Relaxed structures: NbN

In NbN, one Nb atom in 18 was replaced by Ti, Hf or Ta. All runs used one cell of 36 atoms, in which the atoms and the lattice relaxed.

Ti substituting for Nb in NbN (I41md), 1 in 18, relaxed in r2SCAN:
{"group": "Imm2", "cell": {"a": 8.684, "b": 8.687, "c": 10.305}, "sites": [["N", "2a", 0, 0, 0.2509], ["N", "2b", 0, 0.5, 0.5008], ["N", "4c", 0.1665, 0, 0.9994], ["N", "4c", 0.1666, 0.5, 0.7512], ["N", "4d", 0, 0.1666, 0.5013], ["N", "4d", 0, 0.3333, 0.2509], ["N", "8e", 0.1658, 0.1664, 0.7516], ["N", "8e", 0.1664, 0.3333, 0.0011], ["Nb", "2b", 0, 0.5, 0.0832], ["Nb", "4c", 0.1659, 0, 0.5841], ["Nb", "4c", 0.1683, 0.5, 0.3332], ["Nb", "4d", 0, 0.1663, 0.0823], ["Nb", "4d", 0, 0.3317, 0.8331], ["Nb", "8e", 0.1669, 0.1669, 0.3328], ["Nb", "8e", 0.167, 0.3333, 0.5831], ["Ti", "2a", 0, 0, 0.8325]]}

Ti substituting for Nb in NbN (I41md), 1 in 18, relaxed in PBEsol:
{"group": "Imm2", "cell": {"a": 8.628, "b": 8.63, "c": 10.24}, "sites": [["N", "2a", 0, 0, 0.2508], ["N", "2b", 0, 0.5, 0.5007], ["N", "4c", 0.1665, 0, 0.9992], ["N", "4c", 0.1666, 0.5, 0.751], ["N", "4d", 0, 0.1666, 0.5011], ["N", "4d", 0, 0.3332, 0.2507], ["N", "8e", 0.1657, 0.1663, 0.7516], ["N", "8e", 0.1664, 0.3333, 0.001], ["Nb", "2b", 0, 0.5, 0.0833], ["Nb", "4c", 0.166, 0, 0.5842], ["Nb", "4c", 0.1683, 0.5, 0.3333], ["Nb", "4d", 0, 0.1662, 0.0824], ["Nb", "4d", 0, 0.3316, 0.8332], ["Nb", "8e", 0.1669, 0.1668, 0.3329], ["Nb", "8e", 0.167, 0.3333, 0.5832], ["Ti", "2a", 0, 0, 0.8328]]}

Hf substituting for Nb in NbN (I41md), 1 in 18, relaxed in r2SCAN:
{"group": "Imm2", "cell": {"a": 8.717, "b": 8.718, "c": 10.341}, "sites": [["Hf", "2a", 0, 0, 0.8331], ["N", "2a", 0, 0, 0.2512], ["N", "2b", 0, 0.5, 0.5017], ["N", "4c", 0.1672, 0.5, 0.7509], ["N", "4c", 0.1687, 0, 0.0012], ["N", "4d", 0, 0.1665, 0.501], ["N", "4d", 0, 0.3329, 0.251], ["N", "8e", 0.166, 0.3334, 0.0011], ["N", "8e", 0.1686, 0.1687, 0.7506], ["Nb", "2b", 0, 0.5, 0.0831], ["Nb", "4c", 0.1654, 0.5, 0.3329], ["Nb", "4c", 0.1666, 0, 0.5819], ["Nb", "4d", 0, 0.1675, 0.0841], ["Nb", "4d", 0, 0.3344, 0.8336], ["Nb", "8e", 0.1666, 0.1667, 0.3326], ["Nb", "8e", 0.1669, 0.3333, 0.5832]]}

Hf substituting for Nb in NbN (I41md), 1 in 18, relaxed in PBEsol:
{"group": "Imm2", "cell": {"a": 8.66, "b": 8.661, "c": 10.277}, "sites": [["Hf", "2a", 0, 0, 0.8333], ["N", "2a", 0, 0, 0.4155], ["N", "2b", 0, 0.5, 0.6652], ["N", "4c", 0.1665, 0, 0.1658], ["N", "4c", 0.1672, 0.5, 0.9158], ["N", "4d", 0, 0.1689, 0.6653], ["N", "4d", 0, 0.3326, 0.4159], ["N", "8e", 0.1666, 0.334, 0.1657], ["N", "8e", 0.1687, 0.1688, 0.9163], ["Nb", "2b", 0, 0.5, 0.0835], ["Nb", "4c", 0.1657, 0.5, 0.3332], ["Nb", "4c", 0.1674, 0, 0.5824], ["Nb", "4d", 0, 0.1668, 0.0846], ["Nb", "4d", 0, 0.3345, 0.8337], ["Nb", "8e", 0.1666, 0.1665, 0.3339], ["Nb", "8e", 0.1667, 0.3331, 0.5833]]}

Ta substituting for Nb in NbN (I41md), 1 in 18, relaxed in r2SCAN:
{"group": "Imm2", "cell": {"a": 8.712, "b": 8.714, "c": 10.305}, "sites": [["N", "2a", 0, 0, 0.2512], ["N", "2b", 0, 0.5, 0.5013], ["N", "4c", 0.1659, 0, 0.9997], ["N", "4c", 0.1669, 0.5, 0.7511], ["N", "4d", 0, 0.1668, 0.5011], ["N", "4d", 0, 0.3332, 0.2512], ["N", "8e", 0.1657, 0.1656, 0.7519], ["N", "8e", 0.1667, 0.3334, 0.0013], ["Nb", "2b", 0, 0.5, 0.0829], ["Nb", "4c", 0.1662, 0.5, 0.3329], ["Nb", "4c", 0.1664, 0, 0.5826], ["Nb", "4d", 0, 0.1671, 0.0828], ["Nb", "4d", 0, 0.3335, 0.8332], ["Nb", "8e", 0.1667, 0.3333, 0.5828], ["Nb", "8e", 0.1667, 0.1667, 0.3328], ["Ta", "2a", 0, 0, 0.8327]]}

Ta substituting for Nb in NbN (I41md), 1 in 18, relaxed in PBEsol:
{"group": "Imm2", "cell": {"a": 8.658, "b": 8.658, "c": 10.242}, "sites": [["N", "2a", 0, 0, 0.2511], ["N", "2b", 0, 0.5, 0.5012], ["N", "4c", 0.1661, 0, 0.9999], ["N", "4c", 0.1669, 0.5, 0.751], ["N", "4d", 0, 0.1668, 0.5011], ["N", "4d", 0, 0.3332, 0.251], ["N", "8e", 0.1659, 0.1658, 0.7517], ["N", "8e", 0.1667, 0.3334, 0.0012], ["Nb", "2b", 0, 0.5, 0.083], ["Nb", "4c", 0.1662, 0.5, 0.3329], ["Nb", "4c", 0.1664, 0, 0.5827], ["Nb", "4d", 0, 0.167, 0.083], ["Nb", "4d", 0, 0.3336, 0.8333], ["Nb", "8e", 0.1667, 0.3333, 0.583], ["Nb", "8e", 0.1667, 0.1667, 0.3329], ["Ta", "2a", 0, 0, 0.8329]]}
